Relaxed structures: TiSnSe4

Superlattices of TiSnSe4 and TiSnS4 were built with (100) interfaces. Each has n planes of Se and then n of S, and n was varied. Indices refer to the conventional cell of the ordered crystal (C2/m). On the hexagonal axes of the simpler crystal in which Ti and Sn aren't told apart, (100) is of the type {0001}. Each stands free: its atoms and lattice relaxed, so the two kinds of layer share one in-plane lattice. The two pure crystals are given unstrained, in the same structure.

TiSnSe4 (C2/m), relaxed in r2SCAN+D3(BJ) (VASP):
{"group": "C2/m", "cell": {"a": 13.668, "b": 3.677, "c": 6.55, "beta": 117.89}, "sites": [["Se", "4i", 0.1248, 0.5, 0.9694], ["Se", "4i", 0.1276, 0, 0.443], ["Sn", "2d", 0, 0.5, 0.5], ["Ti", "2a", 0, 0, 0]]}

TiSnSe4 (C2/m), relaxed in rev-vdW-DF2 (VASP):
{"group": "C2/m", "cell": {"a": 13.542, "b": 3.655, "c": 6.676, "beta": 119.01}, "sites": [["Se", "4i", 0.1284, 0.5, 0.2789], ["Se", "4i", 0.1322, 0, 0.8221], ["Sn", "2d", 0, 0.5, 0.5], ["Ti", "2a", 0, 0, 0]]}

TiSnSe2S2 (Cm), 1 + 1 superlattice, relaxed in r2SCAN+D3(BJ) (VASP):
{"group": "Cm", "cell": {"a": 13.565, "b": 3.585, "c": 6.41, "beta": 117.87}, "sites": [["S", "2a", 0.3802, 0, 0.041], ["S", "2a", 0.3802, 0.5, 0.5537], ["Se", "2a", 0.1239, 0.5, 0.9773], ["Se", "2a", 0.1275, 0, 0.4339], ["Sn", "2a", 0.0052, 0.5, 0.5123], ["Ti", "2a", 0.483, 0.5, 0.9818]]}

TiSnSe2S2 (Cm), 1 + 1 superlattice, relaxed in rev-vdW-DF2 (VASP):
{"group": "Cm", "cell": {"a": 13.569, "b": 3.573, "c": 6.482, "beta": 118.4}, "sites": [["S", "2a", 0.3765, 0, 0.7159], ["S", "2a", 0.38, 0.5, 0.2045], ["Se", "2a", 0.1257, 0.5, 0.2653], ["Se", "2a", 0.1304, 0, 0.837], ["Sn", "2a", 0.0097, 0.5, 0.5], ["Ti", "2a", 0.4776, 0.5, 0.9773]]}

TiSnSe2S2 (P2/m), 2 + 2 superlattice, relaxed in r2SCAN+D3(BJ) (VASP):
{"group": "P2/m", "cell": {"a": 6.401, "b": 3.573, "c": 11.979, "beta": 90.34}, "sites": [["S", "2m", 0.3463, 0, 0.3854], ["S", "2n", 0.1785, 0.5, 0.6177], ["Se", "2m", 0.3142, 0, 0.8675], ["Se", "2n", 0.1557, 0.5, 0.1298], ["Sn", "1c", 0, 0, 0.5], ["Sn", "1e", 0.5, 0.5, 0], ["Ti", "1a", 0, 0, 0], ["Ti", "1h", 0.5, 0.5, 0.5]]}

TiSnSe2S2 (P2/m), 2 + 2 superlattice, relaxed in rev-vdW-DF2 (VASP):
{"group": "P2/m", "cell": {"a": 6.453, "b": 3.584, "c": 11.73, "beta": 90.22}, "sites": [["S", "2m", 0.3482, 0, 0.3821], ["S", "2n", 0.1844, 0.5, 0.6214], ["Se", "2m", 0.3094, 0, 0.8627], ["Se", "2n", 0.1523, 0.5, 0.134], ["Sn", "1c", 0, 0, 0.5], ["Sn", "1e", 0.5, 0.5, 0], ["Ti", "1a", 0, 0, 0], ["Ti", "1h", 0.5, 0.5, 0.5]]}

TiSnS4 (C2/m), relaxed in r2SCAN+D3(BJ) (VASP):
{"group": "C2/m", "cell": {"a": 13.089, "b": 3.532, "c": 6.229, "beta": 117.49}, "sites": [["S", "4i", 0.1208, 0.5, 0.9663], ["S", "4i", 0.1237, 0, 0.4451], ["Sn", "2d", 0, 0.5, 0.5], ["Ti", "2a", 0, 0, 0]]}
